Relaxed structures: Li2VAlO4

One point defect at a time was put into Li2VAlO4: Li vacancy; V-on-Li antisite; Li-on-V antisite. The perfect cell has 32 atoms. Its lattice was held, and the atoms relaxed.

A neutral Li vacancy in Li2VAlO4 (Pmmn), 32-atom cell, spin-polarized, relaxed in PBEsol:
31
Lattice="0 5.8981 4.0325 0 -5.8981 4.0325 6.5111 0 4.0325" pbc="T T T"
Al 0.021 -1.94 1.689
Li 1.607 0.88 1.699
O 1.585 -1.093 1.822
O 3.29 -2.113 3.781
Li 1.651 -0.972 3.781
Li 4.845 -0.933 3.781
O 1.683 1.067 3.781
O 4.82 1.056 3.781
Al 3.253 1.932 3.781
O 1.585 -1.093 5.739
V 3.248 3.977 5.744
O 3.254 -3.801 5.8
V 3.248 -1.921 5.85
O 4.95 -1.063 5.796
Li 4.894 0.935 5.795
O 3.254 2.097 5.794
O 6.498 2.146 5.799
Al 0.021 -1.94 5.872
Li 1.607 0.88 5.862
V 6.498 -3.929 7.813
O 3.335 -2.181 7.813
O 6.496 -2.084 7.813
Li 4.889 -0.945 7.813
O 4.806 1.074 7.813
O 1.661 1.207 7.813
V 6.503 1.914 7.813
Al 3.254 1.997 7.813
O 6.459 3.762 7.813
O 4.95 -1.063 9.83
Li 4.894 0.935 9.831
O 6.498 2.146 9.827

A neutral V-on-Li antisite in Li2VAlO4 (Pmmn), 32-atom cell, spin-polarized, relaxed in PBEsol:
32
Lattice="0 5.8981 4.0325 0 -5.8981 4.0325 6.5111 0 4.0325" pbc="T T T"
O 1.437 -0.998 1.771
Li 1.643 0.984 1.804
O 0.023 2.129 1.757
V 0.028 -4.1 3.781
O 3.208 -2.099 3.781
Li 1.642 -0.916 3.781
Li 4.86 -0.944 3.781
O 1.743 1.036 3.781
O 4.794 0.992 3.781
V 0.04 1.923 3.781
Al 3.294 1.89 3.781
O 0.058 3.823 3.781
V 3.184 4.02 5.738
O 3.265 -3.788 5.79
O 4.921 -1.077 5.801
O 1.437 -0.998 5.79
Li 4.9 0.905 5.796
Li 1.643 0.984 5.757
O 0.023 2.129 5.804
O 3.265 2.11 5.804
Al 6.439 -1.98 5.913
V 3.184 -1.878 5.855
O 3.339 -2.206 7.813
O 6.49 -2.099 7.813
V 1.719 -0.938 7.813
Li 4.854 -0.873 7.813
O 1.816 1.027 7.813
O 4.842 1.084 7.813
Al 3.319 2.009 7.813
Al 6.439 -1.98 9.713
O 4.921 -1.077 9.825
Li 4.9 0.905 9.83

A neutral Li-on-V antisite in Li2VAlO4 (Pmmn), 32-atom cell, spin-polarized, relaxed in PBEsol:
{"group": "Fmm2", "cell": {"a": 8.065, "b": 13.022, "c": 11.796}, "sites": [["Al", "8c", 0, 0.2484, 0.3669], ["Al", "8d", 0.2267, 0, 0.2024], ["Li", "4a", 0, 0, 0.3753], ["Li", "8c", 0, 0.1222, 0.608], ["Li", "8c", 0, 0.1254, 0.1076], ["Li", "16e", 0.2346, 0.1194, 0.4496], ["O", "4a", 0, 0, 0.1985], ["O", "4a", 0, 0, 0.709], ["O", "8b", 0.25, 0.25, 0.3502], ["O", "8c", 0, 0.1253, 0.9339], ["O", "8c", 0, 0.1383, 0.449], ["O", "8c", 0, 0.2489, 0.7123], ["O", "8d", 0.2402, 0, 0.8519], ["O", "16e", 0.2474, 0.1218, 0.1258], ["V", "4a", 0, 0, 0.8629], ["V", "8b", 0.25, 0.25, 0.1942]]}
